Crystal record: CsRbNb2N4 (F-43m)

This crystal was built from RbVN2 (I-42d) by replacing 50% of the Rb by Cs in an ordered pattern, then replacing V by Nb.

VASP relaxed the cell in HSE06, with PBE PAW potentials (N, Rb_sv, Nb_sv, Cs_sv), a 520 eV cutoff, Gaussian smearing of 0.02 eV, 25% exact exchange screened at 0.2 1/Å, and energies, forces and stresses corrected to twice the k-points along each axis by r2SCAN's change. That geometry also served for rSCAN (GPAW). A copy was also relaxed with r2SCAN (VASP) and the machine-learned potential PET-OMAD-S.

Computing times, on virtual CPUs of a shared Intel Xeon server
Method | k-points | One run
HSE06 (VASP) | 2×2×2 | not given
r2SCAN (VASP) | 6×6×6 | not given
rSCAN (GPAW) | 6×6×6 | 9.6 min on 4 CPUs
HSEsol (VASP) | 3×3×3 | not given
PET-OMAD-S | n/a | under 1 s on 1 CPU
One run is the wall time to compute the 8-atom cell from scratch, at fixed geometry with those k-points, plus any analysis of its bands, orbitals and charges, which differs between methods. Semilocal runs correct the energies, forces and stresses of HSE06 (VASP) and HSEsol (VASP) for a coarse k-mesh, and a single run's time leaves them out.

A machine-learned potential finds that this structure, once disturbed, distorts and gains at least 25 meV per atom. The HSE06 k-mesh is coarse, which can put its gap about 0.1 eV off.

Cubic, F-43m (No. 216), with a = 8.838 Å
N 16e (0.125, 0.125, 0.625)
Nb 4d (1/4, 1/4, 3/4), 4b (0, 0, 1/2)
Cs 4c (1/4, 1/4, 1/4)
Rb 4a (0, 0, 0)

At 0 K, PBEsol in the program Quantum ESPRESSO finds it unstable, with imaginary vibration at the zone centre (down to 140i cm⁻¹).

Property | HSE06 | r2SCAN | PET-OMAD-S | rSCAN
Band gap (eV) | 2.59 | 2.02 | n/a | 2.02
Formation energy (eV/atom) | −0.888 | −1.025 | −0.870 | n/a
Volume per atom (Å³) | 21.58 | 21.84 | 21.75 | n/a
Bulk modulus (GPa) | 107 | 103 | 98 | n/a
Harmonic-mean electron mass (m_e) | n/a | 0.359 | n/a | n/a
Shear modulus (GPa) | 32 | 31 | 24 | n/a

In HSE06 the gap is nearly direct; the valence edge is mainly N p; the conduction edge is mainly Nb d.